Relaxed structures: CdZn2Se3

In CdZn2Se3, every Se atom was replaced by S or Te. Each began in the structure of CdZn2Se3, and the atoms and the lattice relaxed within its symmetry.

CdZn2S3 (P3m1), relaxed in LDA (VASP):
{"group": "P3m1", "cell": {"a": 3.844, "c": 9.543}, "sites": [["Cd", "1a", 0, 0, 0.994], ["S", "1a", 0, 0, 0.7339], ["S", "1b", "1/3", "2/3", 0.4176], ["S", "1c", "2/3", "1/3", 0.1034], ["Zn", "1b", "1/3", "2/3", 0.6582], ["Zn", "1c", "2/3", "1/3", 0.3429]]}

CdZn2Te3 (P3m1), relaxed in LDA (VASP):
{"group": "P3m1", "cell": {"a": 4.336, "c": 10.695}, "sites": [["Cd", "1a", 0, 0, 0.9955], ["Te", "1a", 0, 0, 0.7371], ["Te", "1b", "1/3", "2/3", 0.4171], ["Te", "1c", "2/3", "1/3", 0.0984], ["Zn", "1b", "1/3", "2/3", 0.6606], ["Zn", "1c", "2/3", "1/3", 0.3412]]}

CdZn2S3 (P3m1), held on the lattice of CdZn2Se3, relaxed in LDA (VASP):
{"group": "P3m1", "cell": {"a": 4.036, "c": 9.989}, "sites": [["Cd", "1a", 0, 0, 0.9979], ["S", "1a", 0, 0, 0.7356], ["S", "1b", "1/3", "2/3", 0.4175], ["S", "1c", "2/3", "1/3", 0.1011], ["Zn", "1b", "1/3", "2/3", 0.6575], ["Zn", "1c", "2/3", "1/3", 0.3403]]}
